Relaxed structures: Au6CuIn2

Films of Au6CuIn2 with (001) faces were cut to different thicknesses. Each has the bulk's composition, and bare surfaces. The in-plane lattice was held at the bulk's, and all atoms relaxed.

Au6CuIn2 (P42/mnm), relaxed in PBEsol:
{"group": "P4_2/mnm", "cell": {"a": 8.813, "c": 3.985}, "sites": [["Au", "4f", 0.1515, 0.8485, 0.5], ["Au", "8i", 0.0028, 0.6707, 0], ["Cu", "2a", 0, 0, 0], ["In", "4g", 0.1709, 0.1709, 0.5]]}

The (001) surface of Au6CuIn2 (P42/mnm), 4.0 Å film, relaxed in r2SCAN:
18
Lattice="8.8783 0 0 0 8.8783 0 0 0 14.9965" pbc="T T F"
In 2.651 2.651 5.823
In 6.227 6.227 5.823
Au 7.592 1.287 6.231
Au 1.287 7.592 6.231
Cu 4.439 4.439 6.945
Au 5.027 1.825 7.132
Au 7.053 3.852 7.132
Au 1.825 5.027 7.132
Au 3.852 7.053 7.132
Au 2.614 0.588 7.865
Au 0.588 2.614 7.865
Au 8.291 6.264 7.865
Au 6.264 8.291 7.865
Cu 0 0 8.052
Au 3.153 3.153 8.766
Au 5.726 5.726 8.766
In 7.09 1.788 9.173
In 1.788 7.09 9.173

The (001) surface of Au6CuIn2 (P42/mnm), 4.0 Å film, relaxed in PBEsol:
18
Lattice="8.8104 0 0 0 8.8104 0 0 0 14.9965" pbc="T T F"
In 2.542 2.542 5.862
In 6.268 6.268 5.862
Au 7.758 1.053 6.357
Au 1.053 7.758 6.357
Cu 4.405 4.405 6.57
Au 5.065 1.754 7.017
Au 7.057 3.746 7.017
Au 1.754 5.065 7.017
Au 3.746 7.057 7.017
Au 2.652 0.66 7.979
Au 0.66 2.652 7.979
Au 8.151 6.159 7.979
Au 6.159 8.151 7.979
Cu 0 0 8.427
Au 3.352 3.352 8.639
Au 5.458 5.458 8.639
In 6.947 1.863 9.134
In 1.863 6.947 9.134

The (001) surface of Au6CuIn2 (P42/mnm), 6.0 Å film, relaxed in r2SCAN:
27
Lattice="8.8783 0 0 0 8.8783 0 0 0 16.993" pbc="T T F"
In 1.567 1.567 6.155
In 7.312 7.312 6.155
Au 7.461 1.417 6.511
Au 1.417 7.461 6.511
Au 4.513 1.431 6.59
Au 7.448 4.365 6.59
Au 1.431 4.513 6.59
Au 4.365 7.448 6.59
Cu 4.439 4.439 6.732
Cu 0 0 8.496
Au 2.678 0.216 8.496
Au 0.216 2.678 8.496
In 5.987 2.892 8.496
Au 3.068 3.068 8.496
Au 5.811 5.811 8.496
In 2.892 5.987 8.496
Au 8.662 6.2 8.496
Au 6.2 8.662 8.496
Cu 4.439 4.439 10.261
Au 4.513 1.431 10.403
Au 7.448 4.365 10.403
Au 1.431 4.513 10.403
Au 4.365 7.448 10.403
Au 7.461 1.417 10.482
Au 1.417 7.461 10.482
In 1.567 1.567 10.838
In 7.312 7.312 10.838

The (001) surface of Au6CuIn2 (P42/mnm), 6.0 Å film, relaxed in PBEsol:
27
Lattice="8.8104 0 0 0 8.8104 0 0 0 16.993" pbc="T T F"
In 1.535 1.535 6.228
In 7.276 7.276 6.228
Au 7.402 1.408 6.524
Au 1.408 7.402 6.524
Au 4.475 1.421 6.605
Au 7.389 4.335 6.605
Au 1.421 4.475 6.605
Au 4.335 7.389 6.605
Cu 4.405 4.405 6.744
Cu 0 0 8.496
Au 2.708 0.164 8.496
Au 0.164 2.708 8.496
In 5.926 2.884 8.496
Au 3.016 3.016 8.496
Au 5.794 5.794 8.496
In 2.884 5.926 8.496
Au 8.646 6.103 8.496
Au 6.103 8.646 8.496
Cu 4.405 4.405 10.249
Au 4.475 1.421 10.388
Au 7.389 4.335 10.388
Au 1.421 4.475 10.388
Au 4.335 7.389 10.388
Au 7.402 1.408 10.469
Au 1.408 7.402 10.469
In 1.535 1.535 10.765
In 7.276 7.276 10.765

The (001) surface of Au6CuIn2 (P42/mnm), 8.0 Å film, relaxed in r2SCAN:
36
Lattice="8.8783 0 0 0 8.8783 0 0 0 18.9894" pbc="T T F"
In 1.595 1.595 6.184
In 7.283 7.283 6.184
Au 4.46 1.4 6.535
Au 7.478 4.419 6.535
Au 1.4 4.46 6.535
Au 4.419 7.478 6.535
Au 7.644 1.234 6.58
Au 1.234 7.644 6.58
Cu 4.439 4.439 6.702
In 6.013 2.865 8.327
In 2.865 6.013 8.327
Au 3.048 3.048 8.422
Au 5.83 5.83 8.422
Au 2.806 0.11 8.57
Au 0.11 2.806 8.57
Au 8.768 6.073 8.57
Au 6.073 8.768 8.57
Cu 0 0 8.659
Cu 4.439 4.439 10.33
Au 4.549 1.634 10.419
Au 7.245 4.329 10.419
Au 1.634 4.549 10.419
Au 4.329 7.245 10.419
Au 7.488 1.391 10.567
Au 1.391 7.488 10.567
In 1.574 1.574 10.662
In 7.304 7.304 10.662
Cu 0 0 12.287
Au 3.205 3.205 12.41
Au 5.673 5.673 12.41
Au 3.039 0.021 12.455
Au 0.021 3.039 12.455
Au 8.858 5.839 12.455
Au 5.839 8.858 12.455
In 6.035 2.844 12.806
In 2.844 6.035 12.806

The (001) surface of Au6CuIn2 (P42/mnm), 8.0 Å film, relaxed in PBEsol:
36
Lattice="8.8104 0 0 0 8.8104 0 0 0 18.9894" pbc="T T F"
In 1.534 1.534 6.294
In 7.276 7.276 6.294
Au 7.467 1.343 6.586
Au 4.441 1.416 6.571
Au 1.416 4.441 6.571
Au 7.395 4.37 6.571
Au 4.37 7.395 6.571
Au 1.343 7.467 6.586
Cu 4.405 4.405 6.709
In 5.918 2.893 8.422
In 2.893 5.918 8.422
Cu 0 0 8.527
Au 2.832 0.081 8.548
Au 0.081 2.832 8.548
Au 3.024 3.024 8.472
Au 5.787 5.787 8.472
Au 8.73 5.979 8.548
Au 5.979 8.73 8.548
Au 4.486 1.573 10.442
Au 7.237 4.325 10.442
Au 1.573 4.486 10.442
Au 4.325 7.237 10.442
Au 7.429 1.382 10.517
Cu 4.405 4.405 10.462
Au 1.382 7.429 10.517
In 1.512 1.512 10.567
In 7.298 7.298 10.567
Cu 0 0 12.281
Au 2.989 0.036 12.418
Au 0.036 2.989 12.418
Au 3.062 3.062 12.403
Au 5.748 5.748 12.403
Au 8.775 5.821 12.418
Au 5.821 8.775 12.418
In 5.939 2.871 12.696
In 2.871 5.939 12.696
